Relaxed structures: Ca2PdIn

In Ca2PdIn, one In atom in 8 was replaced by Cd, Hg or Pb. All runs used one cell of 32 atoms, in which the atoms and the lattice relaxed.

Ca2PdIn (P4/mmm), relaxed in r2SCAN (doubtful: the k-mesh, or the interpolation on it, may be too coarse):
{"group": "P4/mmm", "cell": {"a": 3.544, "c": 7.909}, "sites": [["Ca", "2g", 0, 0, 0.219], ["In", "1d", 0.5, 0.5, 0.5], ["Pd", "1c", 0.5, 0.5, 0]]}

Ca2PdIn (P4/mmm), relaxed in PBEsol (doubtful: the k-mesh, or the interpolation on it, may be too coarse):
{"group": "P4/mmm", "cell": {"a": 3.511, "c": 7.805}, "sites": [["Ca", "2g", 0, 0, 0.2187], ["In", "1d", 0.5, 0.5, 0.5], ["Pd", "1c", 0.5, 0.5, 0]]}

Ca2PdIn (P4/mmm), relaxed in HSE06 (doubtful: the k-mesh, or the interpolation on it, may be too coarse):
{"group": "P4/mmm", "cell": {"a": 3.582, "c": 7.937}, "sites": [["Ca", "2g", 0, 0, 0.2198], ["In", "1d", 0.5, 0.5, 0.5], ["Pd", "1c", 0.5, 0.5, 0]]}

Ca2PdIn (P4/mmm), relaxed in HSEsol (doubtful: the k-mesh, or the interpolation on it, may be too coarse):
{"group": "P4/mmm", "cell": {"a": 3.529, "c": 7.848}, "sites": [["Ca", "2g", 0, 0, 0.2194], ["In", "1d", 0.5, 0.5, 0.5], ["Pd", "1c", 0.5, 0.5, 0]]}

Cd substituting for In in Ca2PdIn (P4/mmm), 1 in 8, relaxed in r2SCAN (doubtful: the k-mesh, or the interpolation on it, may be too coarse):
{"group": "I4/mmm", "cell": {"a": 10.103, "c": 15.534}, "sites": [["Ca", "16n", 0, 0.2497, 0.3597], ["Ca", "16n", 0, 0.25, 0.1387], ["Cd", "2a", 0, 0, 0], ["In", "2b", 0, 0, 0.5], ["In", "4c", 0, 0.5, 0], ["In", "8h", 0.2495, 0.2495, 0.5], ["Pd", "4d", 0, 0.5, 0.25], ["Pd", "4e", 0, 0, 0.2483], ["Pd", "8f", 0.25, 0.25, 0.25]]}

Cd substituting for In in Ca2PdIn (P4/mmm), 1 in 8, relaxed in PBEsol (doubtful: the k-mesh, or the interpolation on it, may be too coarse):
{"group": "I4/mmm", "cell": {"a": 10.004, "c": 15.337}, "sites": [["Ca", "16n", 0, 0.2497, 0.1388], ["Ca", "16n", 0, 0.2498, 0.3595], ["Cd", "2a", 0, 0, 0], ["In", "2b", 0, 0, 0.5], ["In", "4c", 0, 0.5, 0], ["In", "8h", 0.2493, 0.2493, 0.5], ["Pd", "4d", 0, 0.5, 0.25], ["Pd", "4e", 0, 0, 0.2489], ["Pd", "8f", 0.25, 0.25, 0.25]]}

Cd substituting for In in Ca2PdIn (P4/mmm), 1 in 8, relaxed in HSE06 (doubtful: the k-mesh, or the interpolation on it, may be too coarse):
{"group": "I4/mmm", "cell": {"a": 10.207, "c": 15.61}, "sites": [["Ca", "16n", 0, 0.2496, 0.3602], ["Ca", "16n", 0, 0.2502, 0.1386], ["Cd", "2a", 0, 0, 0], ["In", "2b", 0, 0, 0.5], ["In", "4c", 0, 0.5, 0], ["In", "8h", 0.2496, 0.2496, 0.5], ["Pd", "4d", 0, 0.5, 0.25], ["Pd", "4e", 0, 0, 0.2487], ["Pd", "8f", 0.25, 0.25, 0.25]]}

Cd substituting for In in Ca2PdIn (P4/mmm), 1 in 8, relaxed in HSEsol (doubtful: the k-mesh, or the interpolation on it, may be too coarse):
{"group": "I4/mmm", "cell": {"a": 10.058, "c": 15.418}, "sites": [["Ca", "16n", 0, 0.2497, 0.36], ["Ca", "16n", 0, 0.25, 0.1386], ["Cd", "2a", 0, 0, 0], ["In", "2b", 0, 0, 0.5], ["In", "4c", 0, 0.5, 0], ["In", "8h", 0.2495, 0.2495, 0.5], ["Pd", "4d", 0, 0.5, 0.25], ["Pd", "4e", 0, 0, 0.249], ["Pd", "8f", 0.25, 0.25, 0.25]]}

Hg substituting for In in Ca2PdIn (P4/mmm), 1 in 8, relaxed in r2SCAN (doubtful: the k-mesh, or the interpolation on it, may be too coarse):
{"group": "I4/mmm", "cell": {"a": 10.113, "c": 15.464}, "sites": [["Ca", "16n", 0, 0.2482, 0.1362], ["Ca", "16n", 0, 0.2503, 0.3582], ["Hg", "2a", 0, 0, 0], ["In", "2b", 0, 0, 0.5], ["In", "4c", 0, 0.5, 0], ["In", "8h", 0.245, 0.245, 0.5], ["Pd", "4d", 0, 0.5, 0.25], ["Pd", "4e", 0, 0, 0.2484], ["Pd", "8f", 0.25, 0.25, 0.25]]}

Hg substituting for In in Ca2PdIn (P4/mmm), 1 in 8, relaxed in PBEsol (doubtful: the k-mesh, or the interpolation on it, may be too coarse):
{"group": "I4/mmm", "cell": {"a": 10.012, "c": 15.278}, "sites": [["Ca", "16n", 0, 0.248, 0.1367], ["Ca", "16n", 0, 0.2504, 0.3583], ["Hg", "2a", 0, 0, 0], ["In", "2b", 0, 0, 0.5], ["In", "4c", 0, 0.5, 0], ["In", "8h", 0.2455, 0.2455, 0.5], ["Pd", "4d", 0, 0.5, 0.25], ["Pd", "4e", 0, 0, 0.2492], ["Pd", "8f", 0.25, 0.25, 0.25]]}

Hg substituting for In in Ca2PdIn (P4/mmm), 1 in 8, relaxed in HSE06 (doubtful: the k-mesh, or the interpolation on it, may be too coarse):
{"group": "I4/mmm", "cell": {"a": 10.212, "c": 15.552}, "sites": [["Ca", "16n", 0, 0.2484, 0.1361], ["Ca", "16n", 0, 0.2502, 0.3587], ["Hg", "2a", 0, 0, 0], ["In", "2b", 0, 0, 0.5], ["In", "4c", 0, 0.5, 0], ["In", "8h", 0.2453, 0.2453, 0.5], ["Pd", "4d", 0, 0.5, 0.25], ["Pd", "4e", 0, 0, 0.249], ["Pd", "8f", 0.25, 0.25, 0.25]]}

Hg substituting for In in Ca2PdIn (P4/mmm), 1 in 8, relaxed in HSEsol (doubtful: the k-mesh, or the interpolation on it, may be too coarse):
{"group": "I4/mmm", "cell": {"a": 10.065, "c": 15.355}, "sites": [["Ca", "16n", 0, 0.2482, 0.1363], ["Ca", "16n", 0, 0.2503, 0.3586], ["Hg", "2a", 0, 0, 0], ["In", "2b", 0, 0, 0.5], ["In", "4c", 0, 0.5, 0], ["In", "8h", 0.2455, 0.2455, 0.5], ["Pd", "4d", 0, 0.5, 0.25], ["Pd", "4e", 0, 0, 0.2493], ["Pd", "8f", 0.25, 0.25, 0.25]]}

Pb substituting for In in Ca2PdIn (P4/mmm), 1 in 8, relaxed in r2SCAN (doubtful: the k-mesh, or the interpolation on it, may be too coarse):
{"group": "I4/mmm", "cell": {"a": 9.899, "c": 16.27}, "sites": [["Ca", "16n", 0, 0.2497, 0.1405], ["Ca", "16n", 0, 0.25, 0.3577], ["In", "2b", 0, 0, 0.5], ["In", "4c", 0, 0.5, 0], ["In", "8h", 0.2458, 0.2458, 0.5], ["Pb", "2a", 0, 0, 0], ["Pd", "4d", 0, 0.5, 0.25], ["Pd", "4e", 0, 0, 0.2508], ["Pd", "8f", 0.25, 0.25, 0.25]]}

Pb substituting for In in Ca2PdIn (P4/mmm), 1 in 8, relaxed in PBEsol (doubtful: the k-mesh, or the interpolation on it, may be too coarse):
{"group": "I4/mmm", "cell": {"a": 9.814, "c": 16.037}, "sites": [["Ca", "16n", 0, 0.2499, 0.141], ["Ca", "16n", 0, 0.25, 0.3579], ["In", "2b", 0, 0, 0.5], ["In", "4c", 0, 0.5, 0], ["In", "8h", 0.2466, 0.2466, 0.5], ["Pb", "2a", 0, 0, 0], ["Pd", "4d", 0, 0.5, 0.25], ["Pd", "4e", 0, 0, 0.2511], ["Pd", "8f", 0.25, 0.25, 0.25]]}

Pb substituting for In in Ca2PdIn (P4/mmm), 1 in 8, relaxed in HSE06 (doubtful: the k-mesh, or the interpolation on it, may be too coarse):
{"group": "I4/mmm", "cell": {"a": 10.012, "c": 16.297}, "sites": [["Ca", "16n", 0, 0.2496, 0.1401], ["Ca", "16n", 0, 0.2501, 0.3582], ["In", "2b", 0, 0, 0.5], ["In", "4c", 0, 0.5, 0], ["In", "8h", 0.2463, 0.2463, 0.5], ["Pb", "2a", 0, 0, 0], ["Pd", "4d", 0, 0.5, 0.25], ["Pd", "4e", 0, 0, 0.2515], ["Pd", "8f", 0.25, 0.25, 0.25]]}

Pb substituting for In in Ca2PdIn (P4/mmm), 1 in 8, relaxed in HSEsol (doubtful: the k-mesh, or the interpolation on it, may be too coarse):
{"group": "I4/mmm", "cell": {"a": 9.843, "c": 16.166}, "sites": [["Ca", "16n", 0, 0.2495, 0.1403], ["Ca", "16n", 0, 0.25, 0.358], ["In", "2b", 0, 0, 0.5], ["In", "4c", 0, 0.5, 0], ["In", "8h", 0.2461, 0.2461, 0.5], ["Pb", "2a", 0, 0, 0], ["Pd", "4d", 0, 0.5, 0.25], ["Pd", "4e", 0, 0, 0.2511], ["Pd", "8f", 0.25, 0.25, 0.25]]}
